Li2Cu2SeTe (P-6m2)

This crystal was modelled from Na2Cu2SeTe (P-6m2) by replacing Na by Li.

Method
HSE06: hybrid DFT (VASP), gave the structure
r2SCAN: meta-GGA DFT (VASP), relaxed for itself
PET-MAD-S 1.6: machine-learned potential, relaxed for itself

Computing times, on virtual CPUs of a shared Intel Xeon server
Method | k-points | One run
HSE06 (VASP) | 7×7×3 | 4.7 min on 16 CPUs
r2SCAN (VASP) | 8×8×3 | 3 min on 1 CPU
OFR2 (VASP) | 8×8×3 | 1.7 min on 2 CPUs
HSEsol (VASP) | 4×4×2 | 4.1 min on 1 CPU
PET-MAD-S 1.6 | n/a | under 1 s on 1 CPU
One run is the wall time to compute the 6-atom cell from scratch, at fixed geometry with those k-points, plus any analysis of its bands, orbitals and charges, which differs between methods. Semilocal runs correct the energies, forces and stresses of HSE06 (VASP) for a coarse k-mesh, and a single run's time leaves them out.

A machine-learned potential finds that this structure, once disturbed, distorts and gains at least 51 meV per atom. Spin-orbit coupling is left out of the properties listed below, though the crystal holds Te.

Structure
data_Li2Cu2SeTe
_symmetry_space_group_name_H-M 'P-6m2'
_symmetry_Int_Tables_number 187
_cell_length_a 4.244
_cell_length_b 4.244
_cell_length_c 7.193
_cell_angle_alpha 90
_cell_angle_beta 90
_cell_angle_gamma 120
loop_
_atom_site_label
_atom_site_fract_x
_atom_site_fract_y
_atom_site_fract_z
Li1 0 0 0.2399
Cu1 0.3333 0.6667 0
Cu2 0.6667 0.3333 0.5
Se1 0.6667 0.3333 0
Te1 0.3333 0.6667 0.5

Properties
Property | Method and value
Band gap (eV) | HSE06 gives 0.89, r2SCAN gives 0.18
Formation energy (eV/atom) | HSE06 gives −0.679, r2SCAN gives −0.613, PET-MAD-S 1.6 gives −0.599
Volume per atom (Å³) | HSE06 gives 18.70, r2SCAN gives 18.56, PET-MAD-S 1.6 gives 18.70
Bulk modulus (GPa) | PET-MAD-S 1.6 gives 45
Shear modulus (GPa) | PET-MAD-S 1.6 gives 11
Debye temperature from elasticity (K) | PET-MAD-S 1.6 gives 184

In HSE06 the valence edge is mainly Te p and Cu d; the conduction edge is mainly Cu s and Se s.

Stability
At 0 K, PBEsol in the program VASP finds it unstable, with imaginary vibration at the zone centre (down to 84i cm⁻¹).